Relaxed structures: Ge2SiN4

In Ge2SiN4, one N atom in 16 (site 3 of 4) was replaced by C or O. All runs used one cell of 28 atoms, in which the atoms and the lattice relaxed.

C substituting for N (site 3 of 4) in Ge2SiN4 (P21/m), 1 in 16, spin-polarized, relaxed in PBE (Quantum ESPRESSO):
28
Lattice="0 -6.1236 0 7.9857 0 0.039 -3.9589 3.0618 6.9257" pbc="T T T"
N 2.504 -3.827 0.209
N 2.483 -0.765 0.209
Ge 2.536 -5.362 1.243
Ge 2.536 -2.293 1.243
Ge 5.698 -5.377 1.667
Ge 5.698 -2.277 1.667
N 6.646 -0.765 2.122
C 6.637 -3.827 2.175
N 1.059 -2.29 2.387
N 3.988 -2.273 2.393
N 3.988 0.742 2.393
N 1.059 0.759 2.387
Si 0.241 -0.765 2.827
Si 0.313 -3.827 2.893
Si 3.774 -2.292 4.119
Si 3.774 0.761 4.119
N 0.039 -3.827 4.601
N 2.999 -3.827 4.592
N 0.018 -0.765 4.557
N 3.003 -0.765 4.618
N -2.609 -2.299 4.794
N -2.609 0.768 4.794
Ge -1.687 -0.765 5.283
Ge -1.685 2.296 5.29
Ge 1.479 -0.765 5.711
Ge 1.507 2.296 5.727
N 1.494 -2.297 6.742
N 1.494 0.766 6.742

O substituting for N (site 3 of 4) in Ge2SiN4 (P21/m), 1 in 16, relaxed in PBE (Quantum ESPRESSO):
28
Lattice="0 -6.1138 0 7.9987 0 0.0323 -3.9713 3.0569 6.9659" pbc="T T T"
N 2.499 -3.821 0.207
N 2.486 -0.764 0.203
Ge 2.527 -5.355 1.245
Ge 2.527 -2.288 1.245
Ge 5.689 -5.356 1.658
Ge 5.689 -2.286 1.658
N 6.64 -0.764 2.134
O -1.231 -3.821 2.253
N 1.036 -2.29 2.389
N 3.982 -2.268 2.403
N 3.982 0.739 2.403
N 1.036 0.762 2.389
Si 0.341 -3.821 2.927
Si 0.224 -0.764 2.851
Si 3.776 -2.287 4.135
Si 3.776 0.758 4.135
N 0.027 -3.821 4.619
N 3 -3.821 4.587
N 0.007 -0.764 4.582
N 2.997 -0.764 4.628
N -2.624 -2.294 4.823
N -2.624 0.766 4.823
Ge -1.701 -0.764 5.315
Ge -1.698 2.293 5.318
Ge 1.478 -0.764 5.733
Ge 1.512 2.293 5.74
N 1.516 -2.291 6.769
N 1.516 0.762 6.769
